Relaxed structures: In2Ga5As5Sb2

One point defect at a time was put into In2Ga5As5Sb2: Ga vacancy (site 5 of 5); In vacancy (next to 3 As and 1 Sb); Ga interstitial. The perfect cell has 42 atoms. Its lattice was held, and the atoms relaxed.

In2Ga5As5Sb2 (Cm), relaxed in r2SCAN:
{"group": "Cm", "cell": {"a": 7.265, "b": 4.195, "c": 24.124, "beta": 95.76}, "sites": [["As", "2a", 0.0381, 0, 0.1141], ["As", "2a", 0.177, 0, 0.5311], ["As", "2a", 0.2491, 0.5, 0.2473], ["As", "2a", 0.3881, 0.5, 0.6644], ["As", "2a", 0.4658, 0, 0.3973], ["Ga", "2a", 0.0041, 0, 0.0121], ["Ga", "2a", 0.1429, 0, 0.4285], ["Ga", "2a", 0.2152, 0.5, 0.1454], ["Ga", "2a", 0.2874, 0, 0.8622], ["Ga", "2a", 0.354, 0.5, 0.5622], ["In", "2a", 0.068, 0.5, 0.7043], ["In", "2a", 0.429, 0, 0.2872], ["Sb", "2a", 0.1074, 0.5, 0.8221], ["Sb", "2a", 0.3241, 0, 0.972]]}

In2Ga5As5Sb2 (Cm), relaxed in PBEsol:
{"group": "Cm", "cell": {"a": 7.248, "b": 4.184, "c": 24.04, "beta": 95.77}, "sites": [["As", "2a", 0.0341, 0.5, 0.6024], ["As", "2a", 0.112, 0, 0.3358], ["As", "2a", 0.2508, 0, 0.7523], ["As", "2a", 0.3229, 0.5, 0.4687], ["As", "2a", 0.4618, 0.5, 0.8856], ["Ga", "2a", 0.1462, 0, 0.4384], ["Ga", "2a", 0.2127, 0.5, 0.1381], ["Ga", "2a", 0.2848, 0, 0.8544], ["Ga", "2a", 0.3572, 0.5, 0.5716], ["Ga", "2a", 0.4958, 0.5, 0.9877], ["In", "2a", 0.0708, 0.5, 0.7123], ["In", "2a", 0.4321, 0, 0.2961], ["Sb", "2a", 0.176, 0.5, 0.0282], ["Sb", "2a", 0.3928, 0, 0.1784]]}

A neutral Ga vacancy (site 5 of 5) in In2Ga5As5Sb2 (Cm), 42-atom cell, relaxed in r2SCAN:
41
Lattice="0 7.2653 0 6.2919 -3.6326 0 -2.0973 -1.2109 -24.0018" pbc="T T T"
Sb 4.196 -0.001 -23.268
Sb 2.097 3.635 -23.268
Sb 0.003 0.001 -23.023
Ga 4.194 -0.003 -20.584
Ga 2.094 3.634 -20.584
Sb 4.505 -2.605 -19.839
Sb 1.792 1.034 -19.839
Sb -0.003 5.204 -19.839
In 4.197 -2.424 -17.008
In 2.092 1.208 -17.003
In -0.001 4.847 -17.008
As 2.098 -1.214 -16.012
As -0.002 2.424 -16.012
As 4.192 2.42 -16.013
Ga 2.103 -1.216 -13.556
Ga -0.002 2.429 -13.556
Ga 4.186 2.417 -13.556
As -0.001 -0.001 -12.798
As 4.193 -0.001 -12.782
As 2.096 3.631 -12.782
Ga -0.001 0 -10.323
Ga 4.193 0 -10.313
Ga 2.096 3.631 -10.313
As 4.195 -2.423 -9.546
As 2.096 1.21 -9.543
As -0.001 4.844 -9.546
In 4.197 -2.422 -6.889
In 2.098 1.211 -6.883
In 0.001 4.845 -6.889
As 2.099 -1.213 -5.916
As -0.001 2.424 -5.916
As 4.199 2.424 -5.915
Ga 2.099 -1.21 -3.449
Ga 0.002 2.423 -3.449
Ga 4.196 2.423 -3.448
As 0.01 0.006 -2.682
As 4.189 0.005 -2.684
As 2.099 3.625 -2.684
Ga 0.064 0.037 -0.208
Ga 4.13 0.039 -0.212
Ga 2.099 3.557 -0.212

A neutral Ga vacancy (site 5 of 5) in In2Ga5As5Sb2 (Cm), 42-atom cell, relaxed in PBEsol:
41
Lattice="0 7.2477 0 6.2767 -3.6238 0 -2.0922 -1.2079 -23.9188" pbc="T T T"
Sb 4.187 -0.001 -23.168
Sb 2.092 3.626 -23.168
Sb 0.004 0.002 -22.823
Ga 4.184 -0.004 -20.496
Ga 2.089 3.625 -20.496
Sb 4.532 -2.622 -19.813
Sb 1.748 1.009 -19.812
Sb -0.004 5.236 -19.813
In 4.191 -2.421 -16.986
In 2.083 1.203 -16.98
In -0.001 4.84 -16.986
As 2.095 -1.212 -15.99
As -0.002 2.421 -15.99
As 4.18 2.413 -15.99
Ga 2.099 -1.214 -13.526
Ga -0.002 2.425 -13.526
Ga 4.174 2.41 -13.526
As -0.001 0 -12.773
As 4.182 -0.001 -12.752
As 2.09 3.622 -12.752
Ga 0 0 -10.291
Ga 4.182 0 -10.278
Ga 2.091 3.622 -10.278
As 4.185 -2.417 -9.519
As 2.09 1.207 -9.51
As -0.001 4.833 -9.519
In 4.187 -2.416 -6.867
In 2.092 1.208 -6.853
In 0.001 4.834 -6.867
As 2.094 -1.213 -5.884
As -0.003 2.42 -5.884
As 4.19 2.419 -5.883
Ga 2.094 -1.209 -3.414
Ga 0 2.418 -3.414
Ga 4.188 2.418 -3.414
As 0.015 0.009 -2.651
As 4.174 0.008 -2.653
As 2.094 3.611 -2.653
Ga 0.084 0.048 -0.178
Ga 4.102 0.05 -0.182
Ga 2.094 3.528 -0.182

A neutral In vacancy (next to 3 As and 1 Sb) in In2Ga5As5Sb2 (Cm), 42-atom cell, relaxed in r2SCAN:
41
Lattice="0 7.2653 0 6.2919 -3.6326 0 -2.0973 -1.2109 -24.0018" pbc="T T T"
Sb 0.005 0.003 -23.265
Sb 4.186 0.003 -23.263
Sb 2.095 3.623 -23.263
Ga 0.093 0.054 -20.602
Ga 4.101 0.053 -20.601
Ga 2.096 3.525 -20.601
Sb 4.193 -2.423 -19.66
Sb -0.002 4.843 -19.66
Sb 2.095 1.209 -19.338
In 4.198 -2.421 -16.767
In 0.003 4.846 -16.767
As 2.101 -0.889 -16.056
As 0.28 2.264 -16.056
As 3.921 2.264 -16.054
Ga 2.099 -1.193 -13.62
Ga 0.016 2.415 -13.62
Ga 4.183 2.415 -13.618
As -0.004 -0.002 -12.814
As 4.203 -0.003 -12.814
As 2.099 3.641 -12.814
Ga -0.007 -0.004 -10.353
Ga 4.203 -0.005 -10.353
Ga 2.098 3.643 -10.353
As 4.195 -2.422 -9.57
As 2.098 1.212 -9.59
As 0 4.844 -9.57
In 4.194 -2.423 -6.924
In 2.098 1.211 -6.94
In -0.002 4.844 -6.924
As 2.097 -1.208 -5.953
As 0.002 2.42 -5.953
As 4.191 2.42 -5.948
Ga 2.096 -1.21 -3.498
Ga 0 2.42 -3.498
Ga 4.192 2.42 -3.492
As 0.001 0 -2.724
As 4.194 -0.004 -2.725
As 2.093 3.634 -2.725
Ga 0.001 0.001 -0.265
Ga 4.193 -0.004 -0.265
Ga 2.093 3.634 -0.265

A neutral In vacancy (next to 3 As and 1 Sb) in In2Ga5As5Sb2 (Cm), 42-atom cell, relaxed in PBEsol:
41
Lattice="0 7.2477 0 6.2767 -3.6238 0 -2.0922 -1.2079 -23.9188" pbc="T T T"
Sb 0.011 0.006 -23.146
Sb 4.171 0.006 -23.144
Sb 2.091 3.609 -23.144
Ga 0.115 0.066 -20.481
Ga 4.069 0.066 -20.48
Ga 2.091 3.491 -20.48
Sb 4.183 -2.417 -19.566
Sb -0.001 4.831 -19.566
Sb 2.09 1.207 -19.134
In 4.187 -2.415 -16.694
In 0.002 4.833 -16.694
As 2.094 -0.825 -16.056
As 0.332 2.226 -16.056
As 3.857 2.227 -16.054
Ga 2.093 -1.184 -13.613
Ga 0.021 2.405 -13.613
Ga 4.166 2.405 -13.611
As -0.01 -0.006 -12.806
As 4.196 -0.006 -12.807
As 2.093 3.637 -12.807
Ga -0.01 -0.006 -10.339
Ga 4.195 -0.007 -10.34
Ga 2.092 3.636 -10.34
As 4.184 -2.417 -9.558
As 2.093 1.208 -9.586
As -0.001 4.832 -9.558
In 4.185 -2.418 -6.914
In 2.094 1.209 -6.937
In -0.002 4.833 -6.914
As 2.092 -1.204 -5.937
As 0.004 2.414 -5.937
As 4.18 2.413 -5.928
Ga 2.092 -1.206 -3.479
Ga 0.001 2.415 -3.479
Ga 4.182 2.415 -3.466
As 0.003 0.002 -2.706
As 4.185 -0.006 -2.706
As 2.087 3.628 -2.706
Ga 0.004 0.002 -0.245
Ga 4.184 -0.006 -0.245
Ga 2.087 3.627 -0.245

A neutral Ga interstitial in In2Ga5As5Sb2 (Cm), 42-atom cell, relaxed in r2SCAN (doubtful: the result may have an error that comes from the set-up or the analysis):
43
Lattice="0 7.2653 0 6.2919 -3.6326 0 -2.0973 -1.2109 -24.0018" pbc="T T T"
Sb -0.081 0.052 -23.367
Sb 4.194 0.055 -23.36
Sb 2.053 3.621 -23.365
Ga 2.06 -1.177 -21.619
Ga -0.143 0.075 -20.648
Ga 4.225 0.073 -20.629
Ga 2.041 3.556 -20.646
Sb 4.102 -2.38 -19.601
Sb 2.038 1.193 -19.601
Sb -0.007 4.897 -19.607
In 4.132 -2.398 -16.763
In 2.037 1.23 -16.764
In -0.058 4.867 -16.77
As -0.06 2.446 -15.852
As 4.136 2.443 -15.852
As 2.036 -1.189 -15.842
Ga 2.041 -1.187 -13.389
Ga -0.056 2.447 -13.394
Ga 4.139 2.446 -13.394
As -0.055 0.025 -12.694
As 4.139 0.025 -12.694
As 2.043 3.658 -12.694
Ga -0.053 0.027 -10.242
Ga 4.143 0.027 -10.242
Ga 2.045 3.659 -10.242
As 4.143 -2.395 -9.527
As 2.046 1.237 -9.529
As -0.051 4.871 -9.528
In 4.152 -2.389 -6.906
In 2.056 1.242 -6.908
In -0.045 4.874 -6.907
As 2.053 -1.18 -5.968
As -0.041 2.452 -5.966
As 4.152 2.455 -5.966
Ga 2.052 -1.181 -3.54
Ga -0.03 2.454 -3.538
Ga 4.159 2.464 -3.538
As -0.035 0.035 -2.806
As 4.157 0.034 -2.842
As 2.062 3.669 -2.806
Ga 6.247 -3.603 -0.382
Ga 4.157 0.034 -0.417
Ga 2.053 3.663 -0.382

A neutral Ga interstitial in In2Ga5As5Sb2 (Cm), 42-atom cell, relaxed in PBEsol (doubtful: the result may have an error that comes from the set-up or the analysis):
43
Lattice="0 7.2477 0 6.2767 -3.6238 0 -2.0922 -1.2079 -23.9188" pbc="T T T"
Sb -0.079 0.049 -23.277
Sb 4.175 0.052 -23.268
Sb 2.046 3.617 -23.277
Ga 2.05 -1.175 -21.536
Ga -0.167 0.09 -20.574
Ga 4.243 0.091 -20.557
Ga 2.037 3.52 -20.574
Sb 4.067 -2.356 -19.531
Sb 2.036 1.163 -19.531
Sb 0.021 4.901 -19.533
In 4.123 -2.39 -16.711
In 2.037 1.223 -16.711
In -0.053 4.856 -16.714
As 2.035 -1.187 -15.785
As -0.055 2.438 -15.805
As 4.129 2.439 -15.805
Ga 2.037 -1.185 -13.338
Ga -0.054 2.439 -13.349
Ga 4.131 2.439 -13.349
As -0.054 0.024 -12.654
As 4.131 0.024 -12.655
As 2.039 3.647 -12.654
Ga -0.052 0.027 -10.204
Ga 4.136 0.027 -10.206
Ga 2.041 3.648 -10.204
As 4.134 -2.389 -9.499
As 2.043 1.233 -9.499
As -0.049 4.858 -9.499
In 4.139 -2.384 -6.886
In 2.049 1.237 -6.885
In -0.049 4.86 -6.885
As 2.044 -1.179 -5.951
As -0.043 2.444 -5.948
As 4.139 2.449 -5.947
Ga 2.045 -1.178 -3.525
Ga -0.029 2.447 -3.521
Ga 4.147 2.461 -3.521
As -0.036 0.035 -2.796
As 4.146 0.035 -2.844
As 2.055 3.661 -2.796
Ga 6.23 -3.595 -0.373
Ga 4.143 0.033 -0.421
Ga 2.044 3.655 -0.373
